Relaxed structures: GaN

In GaN, a fraction x of the Ga atoms was replaced by Al. Every composition used one cell of 16 atoms with 8 of these sites, and the atoms and the lattice relaxed.

AlGa7N8 (P3m1), relaxed in PBE (VASP):
{"group": "P3m1", "cell": {"a": 6.414, "c": 5.219}, "sites": [["Al", "1c", "2/3", "1/3", 0.4984], ["Ga", "1b", "1/3", "2/3", 0.9991], ["Ga", "3d", 0.1664, 0.3328, 0.4988], ["Ga", "3d", 0.3352, 0.1676, 0.9992], ["N", "1b", "1/3", "2/3", 0.3763], ["N", "1c", "2/3", "1/3", 0.8647], ["N", "3d", 0.1664, 0.3328, 0.877], ["N", "3d", 0.3414, 0.1707, 0.3786]]}

Al5Ga3N8 (Cm), relaxed in PBE (VASP):
{"group": "Cm", "cell": {"a": 10.94, "b": 6.322, "c": 5.113, "beta": 90.04}, "sites": [["Al", "2a", 0.1659, 0.5, 0.5027], ["Al", "4b", 0.0832, 0.2515, 0.002], ["Al", "4b", 0.4174, 0.2504, 0.5024], ["Ga", "2a", 0.1656, 0, 0.5015], ["Ga", "2a", 0.3332, 0.5, 0.0016], ["Ga", "2a", 0.3342, 0, 0.0013], ["N", "2a", 0.1627, 0, 0.1142], ["N", "2a", 0.1628, 0.5, 0.1274], ["N", "2a", 0.3331, 0.5, 0.6128], ["N", "2a", 0.337, 0, 0.6152], ["N", "4b", 0.0815, 0.2562, 0.628], ["N", "4b", 0.4206, 0.2505, 0.1296]]}
